Relaxed structures: Si55PC8

A second P atom was put on Si sites at different distances from the first, in P-doped Si7C. All runs used one cell of 64 atoms, in which the atoms and the lattice relaxed.

Si55PC8 (Cm), relaxed in r2SCAN:
{"group": "Cm", "cell": {"a": 17.408, "b": 14.557, "c": 12.047, "beta": 133.55}, "sites": [["C", "2a", 0.4163, 0, 0.8855], ["C", "2a", 0.4166, 0, 0.3868], ["C", "2a", 0.4178, 0.5, 0.8845], ["C", "2a", 0.4183, 0.5, 0.3912], ["C", "4b", 0.4161, 0.2494, 0.3852], ["C", "4b", 0.4169, 0.2492, 0.8871], ["P", "2a", 0.0762, 0, 0.7925], ["Si", "2a", 0.0619, 0, 0.0845], ["Si", "2a", 0.0622, 0.5, 0.0841], ["Si", "2a", 0.0623, 0.5, 0.5853], ["Si", "2a", 0.064, 0, 0.5868], ["Si", "2a", 0.0755, 0, 0.2915], ["Si", "2a", 0.0765, 0.5, 0.7927], ["Si", "2a", 0.0767, 0.5, 0.292], ["Si", "2a", 0.4162, 0, 0.7243], ["Si", "2a", 0.4162, 0.5, 0.7226], ["Si", "2a", 0.4173, 0.5, 0.2281], ["Si", "2a", 0.4176, 0, 0.2271], ["Si", "4b", 0.0615, 0.2507, 0.5833], ["Si", "4b", 0.0626, 0.2504, 0.0851], ["Si", "4b", 0.0751, 0.2497, 0.79], ["Si", "4b", 0.0762, 0.2511, 0.2923], ["Si", "4b", 0.1657, 0.1245, 0.1328], ["Si", "4b", 0.1664, 0.3753, 0.6339], ["Si", "4b", 0.1665, 0.126, 0.6349], ["Si", "4b", 0.1665, 0.3751, 0.1333], ["Si", "4b", 0.167, 0.124, 0.9403], ["Si", "4b", 0.1672, 0.125, 0.4417], ["Si", "4b", 0.1695, 0.3742, 0.943], ["Si", "4b", 0.1697, 0.3758, 0.444], ["Si", "4b", 0.341, 0.1249, 0.5615], ["Si", "4b", 0.3412, 0.1232, 0.0613], ["Si", "4b", 0.3434, 0.3755, 0.064], ["Si", "4b", 0.3435, 0.3735, 0.5635], ["Si", "4b", 0.3512, 0.1247, 0.3728], ["Si", "4b", 0.3516, 0.3739, 0.3737], ["Si", "4b", 0.3519, 0.1244, 0.874], ["Si", "4b", 0.3519, 0.3741, 0.8733], ["Si", "4b", 0.4152, 0.249, 0.2234], ["Si", "4b", 0.4165, 0.249, 0.7259]]}

Si55PC8 (Cm), relaxed in PBEsol:
{"group": "Cm", "cell": {"a": 17.325, "b": 14.505, "c": 12.002, "beta": 133.42}, "sites": [["C", "2a", 0.4156, 0, 0.8857], ["C", "2a", 0.416, 0, 0.3872], ["C", "2a", 0.4171, 0.5, 0.8841], ["C", "2a", 0.4175, 0.5, 0.3917], ["C", "4b", 0.4152, 0.2492, 0.3851], ["C", "4b", 0.4162, 0.2493, 0.8875], ["P", "2a", 0.0756, 0, 0.7916], ["Si", "2a", 0.061, 0, 0.0832], ["Si", "2a", 0.0614, 0.5, 0.0828], ["Si", "2a", 0.0615, 0.5, 0.5845], ["Si", "2a", 0.0634, 0, 0.5862], ["Si", "2a", 0.0747, 0, 0.2905], ["Si", "2a", 0.0759, 0.5, 0.7923], ["Si", "2a", 0.0763, 0.5, 0.2911], ["Si", "2a", 0.4157, 0, 0.725], ["Si", "2a", 0.4159, 0.5, 0.7228], ["Si", "2a", 0.417, 0.5, 0.2295], ["Si", "2a", 0.4176, 0, 0.2283], ["Si", "4b", 0.0605, 0.2509, 0.5818], ["Si", "4b", 0.0619, 0.2503, 0.0841], ["Si", "4b", 0.0744, 0.2498, 0.789], ["Si", "4b", 0.0755, 0.2513, 0.2916], ["Si", "4b", 0.1662, 0.1245, 0.1335], ["Si", "4b", 0.1669, 0.1262, 0.6359], ["Si", "4b", 0.167, 0.3754, 0.6349], ["Si", "4b", 0.167, 0.375, 0.1341], ["Si", "4b", 0.1671, 0.1239, 0.9398], ["Si", "4b", 0.1673, 0.1251, 0.4416], ["Si", "4b", 0.1701, 0.3741, 0.9428], ["Si", "4b", 0.1702, 0.3759, 0.4441], ["Si", "4b", 0.3417, 0.1249, 0.5617], ["Si", "4b", 0.342, 0.1229, 0.0613], ["Si", "4b", 0.3446, 0.3757, 0.0646], ["Si", "4b", 0.3446, 0.3732, 0.5639], ["Si", "4b", 0.3519, 0.1247, 0.3729], ["Si", "4b", 0.3524, 0.3739, 0.3735], ["Si", "4b", 0.3526, 0.1245, 0.8737], ["Si", "4b", 0.3529, 0.3745, 0.8736], ["Si", "4b", 0.4146, 0.2489, 0.2238], ["Si", "4b", 0.4163, 0.2487, 0.7271]]}

Si27PC4 (P1), close pair, relaxed in r2SCAN:
64
Lattice="5.9973 -7.2975 -6.278 -5.9947 -7.2982 6.2813 -6.0205 -7.2954 -6.3023" pbc="T T T"
Si -0.276 -12.755 -10.719
Si -3.317 -16.435 -8.444
Si -3.303 -12.759 -8.423
Si 0.363 -12.776 -8.376
Si -2.611 -14.608 -7.252
Si -2.597 -10.929 -7.234
Si -0.29 -14.598 -7.069
Si -0.277 -10.955 -7.061
C -5.624 -7.292 -5.26
C 0.311 -7.286 -5.262
Si 2.266 -7.29 -5.254
C -5.662 -18.233 -5.246
Si -3.734 -18.248 -5.244
C -5.654 -14.588 -5.238
Si -3.712 -14.595 -5.233
C -5.664 -10.96 -5.243
Si -3.726 -10.959 -5.235
C 0.358 -10.946 -5.23
Si 2.287 -10.946 -5.2
Si -3.704 -7.281 -5.238
Si -6.266 -16.404 -4.439
Si -6.271 -12.777 -4.436
Si -0.244 -12.774 -4.435
Si -6.263 -9.137 -4.442
Si -0.267 -9.132 -4.433
Si -0.26 -5.454 -4.43
Si -2.655 -16.428 -4.308
Si -2.642 -12.772 -4.3
Si -2.649 -9.131 -4.336
Si 3.357 -9.104 -4.324
Si -2.643 -5.451 -4.321
Si 3.349 -5.478 -4.314
Si -9.309 -16.399 -2.13
Si -5.64 -16.435 -2.099
Si -3.302 -16.434 -2.104
P -9.293 -12.786 -2.111
Si -5.634 -12.759 -2.107
Si -3.299 -12.771 -2.116
Si 0.409 -12.775 -2.075
Si -5.629 -9.116 -2.1
Si -3.299 -9.096 -2.132
Si 0.381 -9.113 -2.093
Si -3.309 -5.485 -2.135
Si 0.393 -5.473 -2.092
P -8.62 -14.581 -0.982
Si -2.586 -14.595 -0.97
Si -8.606 -10.96 -0.972
Si -2.586 -10.933 -0.978
Si -2.583 -7.283 -0.953
Si -2.593 -3.679 -0.95
Si -6.273 -14.59 -0.816
Si -0.255 -14.603 -0.771
Si -6.273 -10.943 -0.792
Si -0.252 -10.932 -0.778
Si -0.26 -7.29 -0.776
Si -0.266 -3.661 -0.778
C -5.642 -10.945 1.04
C -5.649 -7.306 1.044
Si -3.7 -10.937 1.051
Si -3.722 -7.305 1.053
Si -6.262 -9.124 1.85
Si -2.63 -9.103 1.983
Si -2.652 -5.494 2.005
Si -5.617 -9.124 4.198

Si27PC4 (P1), middle pair, relaxed in r2SCAN:
64
Lattice="5.9913 -7.3055 -6.2803 -5.9912 -7.3066 6.2817 -6.0163 -7.3055 -6.304" pbc="T T T"
Si -0.272 -12.772 -10.729
Si -3.309 -16.455 -8.426
Si -3.31 -12.772 -8.434
Si 0.358 -12.789 -8.391
Si -2.612 -14.611 -7.269
Si -2.598 -10.949 -7.251
Si -0.289 -14.613 -7.076
Si -0.275 -10.972 -7.065
C -5.658 -10.966 -5.25
Si -3.727 -10.966 -5.252
C -5.593 -7.265 -5.259
C 0.283 -7.294 -5.25
C -5.627 -18.281 -5.241
Si -3.7 -18.25 -5.249
C -5.647 -14.62 -5.248
Si -3.712 -14.623 -5.25
C 0.356 -10.984 -5.235
Si 2.292 -10.987 -5.238
Si -3.675 -7.31 -5.242
Si 2.246 -7.304 -5.232
Si -6.261 -16.429 -4.437
Si -6.263 -12.797 -4.448
Si -0.267 -12.793 -4.433
Si -6.258 -9.151 -4.44
Si -0.261 -9.165 -4.429
Si -0.247 -5.464 -4.421
Si -2.646 -16.437 -4.282
Si -2.659 -12.789 -4.303
Si -2.639 -9.154 -4.315
Si 3.338 -9.133 -4.323
P -2.669 -5.467 -4.331
Si 3.341 -5.486 -4.318
Si -3.308 -5.488 -2.162
Si -5.641 -16.452 -2.093
Si -9.295 -16.411 -2.113
Si -3.311 -16.425 -2.099
Si -9.306 -12.799 -2.132
Si -5.628 -12.77 -2.106
Si -3.298 -12.783 -2.107
Si 0.375 -12.793 -2.091
Si -5.627 -9.131 -2.096
Si -3.305 -9.133 -2.131
Si 0.384 -9.145 -2.089
Si 0.374 -5.479 -2.075
P -8.595 -14.59 -0.975
Si -8.577 -10.979 -0.977
Si -2.576 -7.307 -1.001
Si -2.587 -3.663 -0.993
Si -2.597 -14.604 -0.94
Si -2.595 -10.948 -0.948
Si -6.274 -14.604 -0.814
Si -0.268 -14.6 -0.769
Si -6.263 -10.954 -0.784
Si -0.261 -10.965 -0.775
Si -0.259 -7.318 -0.78
Si -0.264 -3.647 -0.781
C -5.644 -7.298 1.037
Si -3.711 -7.293 1.012
C -5.661 -10.956 1.06
Si -3.712 -10.948 1.075
Si -6.252 -9.113 1.858
Si -2.64 -9.1 1.983
Si -2.629 -5.507 1.981
Si -5.607 -9.114 4.206

Si27PC4 (P1), middle pair, relaxed in PBEsol:
64
Lattice="5.958 -7.2771 -6.2603 -5.9597 -7.2703 6.2509 -6.0027 -7.2785 -6.3011" pbc="T T T"
Si -0.279 -12.73 -10.721
Si -3.298 -16.39 -8.434
Si -3.303 -12.717 -8.438
Si 0.338 -12.74 -8.379
Si -2.619 -14.55 -7.261
Si -2.596 -10.906 -7.239
Si -0.3 -14.555 -7.054
Si -0.278 -10.93 -7.038
Si -3.708 -18.168 -5.256
Si -3.741 -10.925 -5.253
C -5.626 -18.203 -5.238
C -5.645 -14.561 -5.238
Si -3.723 -14.563 -5.249
C -5.659 -10.92 -5.242
C 0.34 -10.939 -5.214
Si 2.263 -10.947 -5.227
Si -3.668 -7.286 -5.237
C 0.259 -7.265 -5.23
Si 2.203 -7.273 -5.216
C -5.577 -7.246 -5.243
Si -6.235 -16.367 -4.457
Si -6.235 -12.744 -4.463
Si -6.232 -9.104 -4.458
Si -0.264 -12.741 -4.437
Si -0.256 -9.127 -4.433
Si -0.255 -5.445 -4.417
Si -2.637 -16.366 -4.295
Si -2.65 -12.736 -4.317
Si -2.628 -9.13 -4.327
Si 3.324 -9.094 -4.335
Si 3.329 -5.467 -4.324
P -2.659 -5.44 -4.345
Si -9.269 -12.746 -2.157
Si -3.291 -5.464 -2.177
Si -5.632 -16.382 -2.111
Si -9.25 -16.334 -2.139
Si -3.298 -16.347 -2.112
Si -5.612 -12.714 -2.122
Si -3.277 -12.726 -2.118
Si 0.36 -12.736 -2.093
Si -5.615 -9.091 -2.11
Si -3.289 -9.096 -2.144
Si 0.378 -9.101 -2.092
Si 0.365 -5.456 -2.074
P -8.561 -14.525 -0.992
Si -8.542 -10.931 -0.992
Si -2.566 -7.274 -1.007
Si -2.581 -3.651 -0.992
Si -2.587 -14.538 -0.938
Si -2.589 -10.897 -0.942
Si -6.251 -14.54 -0.822
Si -0.262 -14.541 -0.761
Si -6.233 -10.908 -0.786
Si -0.261 -10.915 -0.768
Si -0.255 -7.286 -0.767
Si -0.264 -3.631 -0.77
C -5.633 -7.267 1.032
Si -3.714 -7.261 0.99
C -5.653 -10.908 1.055
Si -3.718 -10.896 1.07
Si -6.215 -9.074 1.834
Si -2.621 -9.053 1.953
Si -2.609 -5.489 1.955
Si -5.58 -9.074 4.177

Si27PC4 (P1), far pair, relaxed in r2SCAN (doubtful: the cells may differ in a second way, such as a distortion that only some of them made, so their differences needn't come from the stated change):
64
Lattice="6.0212 -7.3821 -6.3331 -5.9737 -7.2792 6.2593 -5.9918 -7.3431 -6.3502" pbc="T T T"
Si -0.291 -12.884 -10.817
Si -3.246 -16.535 -8.517
Si 0.388 -12.88 -8.496
Si -3.288 -12.828 -8.538
Si -2.589 -14.671 -7.361
Si -2.566 -11.029 -7.315
Si -0.258 -14.684 -7.173
Si -0.235 -11.075 -7.159
C 0.492 -8.04 -5.558
C -5.624 -18.346 -5.385
C -5.612 -14.639 -5.396
Si -3.691 -18.296 -5.344
Si -3.681 -14.646 -5.34
C 0.395 -11.198 -5.312
Si 2.337 -11.073 -5.283
C -5.613 -11.003 -5.264
Si -3.683 -11.014 -5.3
Si 2.248 -7.527 -5.331
C -5.536 -7.319 -5.281
Si -3.573 -7.297 -5.26
Si -6.228 -16.515 -4.58
Si -0.187 -9.423 -4.558
Si -0.223 -12.908 -4.497
Si -6.232 -12.838 -4.458
Si -2.632 -16.468 -4.387
Si -6.215 -9.187 -4.44
Si -2.571 -9.211 -4.397
Si 3.244 -5.6 -4.405
Si -2.622 -12.842 -4.349
Si 3.421 -9.234 -4.347
Si -2.591 -5.365 -4.302
Si -5.59 -16.534 -2.275
Si -3.258 -16.471 -2.194
Si -9.232 -16.446 -2.18
Si -9.225 -12.824 -2.169
Si 0.447 -12.843 -2.157
Si 0.415 -9.186 -2.192
Si -3.247 -9.15 -2.208
Si -5.574 -12.84 -2.062
Si -3.245 -12.837 -2.142
Si -5.571 -9.132 -2.126
Si -3.307 -5.481 -2.146
Si 0.374 -5.356 -2.134
Si -2.503 -14.671 -1.014
P -8.528 -14.641 -1.035
Si -8.561 -10.974 -0.998
Si -2.58 -10.967 -1.013
Si -2.586 -7.321 -1.027
Si -2.596 -3.654 -0.979
Si -6.204 -14.789 -0.891
Si -0.241 -10.993 -0.87
Si -0.26 -7.298 -0.912
Si -0.176 -14.65 -0.827
Si -6.239 -10.936 -0.804
Si -0.268 -3.624 -0.743
Si -3.689 -10.923 1.027
C -5.639 -10.704 1.048
C -5.636 -7.268 1.006
Si -3.692 -7.31 0.995
Si -6.26 -8.991 1.847
P -6.264 -12.328 1.891
Si -2.609 -9.109 1.963
Si -2.615 -5.52 1.976
Si -5.57 -9.079 4.188

Si27PC4 (P1), far pair, relaxed in PBEsol (doubtful: the cells may differ in a second way, such as a distortion that only some of them made, so their differences needn't come from the stated change):
64
Lattice="5.9984 -7.3537 -6.3121 -5.9542 -7.261 6.2469 -5.9761 -7.3174 -6.333" pbc="T T T"
Si -0.287 -12.841 -10.799
Si -3.238 -16.48 -8.499
Si -3.284 -12.78 -8.522
Si 0.375 -12.832 -8.476
Si -2.587 -14.62 -7.332
Si -2.56 -10.992 -7.279
Si -0.26 -14.633 -7.141
Si -0.231 -11.028 -7.124
C 0.472 -8.018 -5.532
C -5.621 -18.3 -5.355
C -5.604 -14.591 -5.369
Si -3.701 -18.237 -5.315
Si -3.684 -14.595 -5.315
C 0.388 -11.17 -5.282
Si -3.695 -10.982 -5.275
Si 2.319 -11.033 -5.25
Si 2.224 -7.496 -5.301
C -5.527 -7.289 -5.256
C -5.613 -10.967 -5.233
Si -3.574 -7.267 -5.235
Si -6.193 -16.458 -4.589
Si -0.228 -12.87 -4.48
Si -6.198 -12.801 -4.465
Si -0.201 -9.412 -4.54
Si -2.628 -16.414 -4.371
Si -2.571 -9.183 -4.392
Si -6.178 -9.142 -4.446
Si 3.242 -5.579 -4.405
Si -2.613 -12.798 -4.336
Si 3.426 -9.2 -4.343
Si -2.568 -5.347 -4.296
Si -5.586 -16.477 -2.274
Si -9.205 -16.4 -2.177
Si -3.255 -16.412 -2.177
Si -9.196 -12.781 -2.166
Si 0.438 -12.801 -2.153
Si 0.407 -9.153 -2.183
Si -3.238 -9.119 -2.204
Si -5.568 -12.798 -2.064
Si -3.237 -12.797 -2.134
Si -5.56 -9.103 -2.127
Si -3.295 -5.465 -2.145
Si 0.364 -5.337 -2.14
P -8.516 -14.599 -1.023
Si -2.495 -14.62 -0.985
Si -8.532 -10.937 -0.982
Si -2.576 -10.93 -0.993
Si -2.574 -7.299 -1.009
Si -2.591 -3.641 -0.964
Si -6.199 -14.735 -0.882
Si -0.241 -10.961 -0.852
Si -0.253 -7.27 -0.896
Si -0.172 -14.599 -0.805
Si -6.214 -10.901 -0.79
Si -0.27 -3.61 -0.724
Si -3.686 -10.883 1.04
Si -3.687 -7.287 1.003
C -5.621 -7.243 1.012
C -5.627 -10.667 1.06
Si -6.243 -8.955 1.838
P -6.217 -12.317 1.855
Si -2.58 -9.076 1.954
Si -2.589 -5.504 1.967
Si -5.561 -9.058 4.177

Si7C (Cm), relaxed in r2SCAN:
{"group": "Cm", "cell": {"a": 17.448, "b": 14.498, "c": 12.075, "beta": 133.39}, "sites": [["C", "2a", 0.4166, 0.5, 0.3864], ["C", "2a", 0.4167, 0.5, 0.8861], ["C", "2a", 0.4168, 0, 0.3864], ["C", "2a", 0.4169, 0, 0.8865], ["C", "4b", 0.417, 0.25, 0.887], ["C", "4b", 0.417, 0.2498, 0.3869], ["Si", "2a", 0.0618, 0, 0.0844], ["Si", "2a", 0.0619, 0, 0.5843], ["Si", "2a", 0.0619, 0.5, 0.5846], ["Si", "2a", 0.062, 0.5, 0.0847], ["Si", "2a", 0.0762, 0, 0.7916], ["Si", "2a", 0.0762, 0.5, 0.2917], ["Si", "2a", 0.0762, 0, 0.2917], ["Si", "2a", 0.0762, 0.5, 0.7918], ["Si", "2a", 0.4171, 0.5, 0.7254], ["Si", "2a", 0.4171, 0.5, 0.2257], ["Si", "2a", 0.4171, 0, 0.2256], ["Si", "2a", 0.4172, 0, 0.7256], ["Si", "4b", 0.0621, 0.25, 0.0849], ["Si", "4b", 0.0622, 0.25, 0.5849], ["Si", "4b", 0.0762, 0.2499, 0.7918], ["Si", "4b", 0.0762, 0.25, 0.2919], ["Si", "4b", 0.1661, 0.1248, 0.1324], ["Si", "4b", 0.1662, 0.3752, 0.6326], ["Si", "4b", 0.1662, 0.3751, 0.1326], ["Si", "4b", 0.1663, 0.125, 0.6328], ["Si", "4b", 0.1689, 0.1249, 0.9424], ["Si", "4b", 0.1689, 0.125, 0.4426], ["Si", "4b", 0.169, 0.375, 0.9426], ["Si", "4b", 0.169, 0.3751, 0.4427], ["Si", "4b", 0.3423, 0.125, 0.0629], ["Si", "4b", 0.3423, 0.125, 0.563], ["Si", "4b", 0.3423, 0.3749, 0.0631], ["Si", "4b", 0.3423, 0.3748, 0.5628], ["Si", "4b", 0.3501, 0.125, 0.3729], ["Si", "4b", 0.3503, 0.1249, 0.873], ["Si", "4b", 0.3504, 0.375, 0.8732], ["Si", "4b", 0.3505, 0.3748, 0.3732], ["Si", "4b", 0.4171, 0.25, 0.7258], ["Si", "4b", 0.4171, 0.2498, 0.2258]]}

Si7C (Cm), relaxed in PBEsol:
{"group": "Cm", "cell": {"a": 17.376, "b": 14.433, "c": 12.04, "beta": 133.36}, "sites": [["C", "2a", 0.4158, 0, 0.3863], ["C", "2a", 0.4159, 0, 0.8862], ["C", "2a", 0.4159, 0.5, 0.8863], ["C", "2a", 0.416, 0.5, 0.3864], ["C", "4b", 0.4159, 0.25, 0.8864], ["C", "4b", 0.4159, 0.2501, 0.3864], ["Si", "2a", 0.0608, 0.5, 0.5832], ["Si", "2a", 0.0608, 0.5, 0.0833], ["Si", "2a", 0.0609, 0, 0.0833], ["Si", "2a", 0.0609, 0, 0.5833], ["Si", "2a", 0.0753, 0.5, 0.2906], ["Si", "2a", 0.0753, 0.5, 0.7906], ["Si", "2a", 0.0753, 0, 0.2907], ["Si", "2a", 0.0754, 0, 0.7907], ["Si", "2a", 0.4167, 0, 0.2269], ["Si", "2a", 0.4168, 0, 0.7268], ["Si", "2a", 0.4168, 0.5, 0.7268], ["Si", "2a", 0.4168, 0.5, 0.2269], ["Si", "4b", 0.0609, 0.25, 0.0833], ["Si", "4b", 0.0609, 0.25, 0.5833], ["Si", "4b", 0.0753, 0.25, 0.7907], ["Si", "4b", 0.0753, 0.25, 0.2906], ["Si", "4b", 0.1667, 0.375, 0.1337], ["Si", "4b", 0.1668, 0.125, 0.6337], ["Si", "4b", 0.1668, 0.375, 0.6337], ["Si", "4b", 0.1668, 0.125, 0.1337], ["Si", "4b", 0.1696, 0.375, 0.943], ["Si", "4b", 0.1696, 0.125, 0.943], ["Si", "4b", 0.1696, 0.125, 0.443], ["Si", "4b", 0.1696, 0.375, 0.443], ["Si", "4b", 0.3433, 0.375, 0.0631], ["Si", "4b", 0.3433, 0.3749, 0.5631], ["Si", "4b", 0.3433, 0.125, 0.5631], ["Si", "4b", 0.3433, 0.125, 0.0631], ["Si", "4b", 0.3515, 0.375, 0.3731], ["Si", "4b", 0.3515, 0.125, 0.8731], ["Si", "4b", 0.3515, 0.375, 0.8732], ["Si", "4b", 0.3516, 0.125, 0.3732], ["Si", "4b", 0.4167, 0.25, 0.2268], ["Si", "4b", 0.4167, 0.25, 0.7269]]}
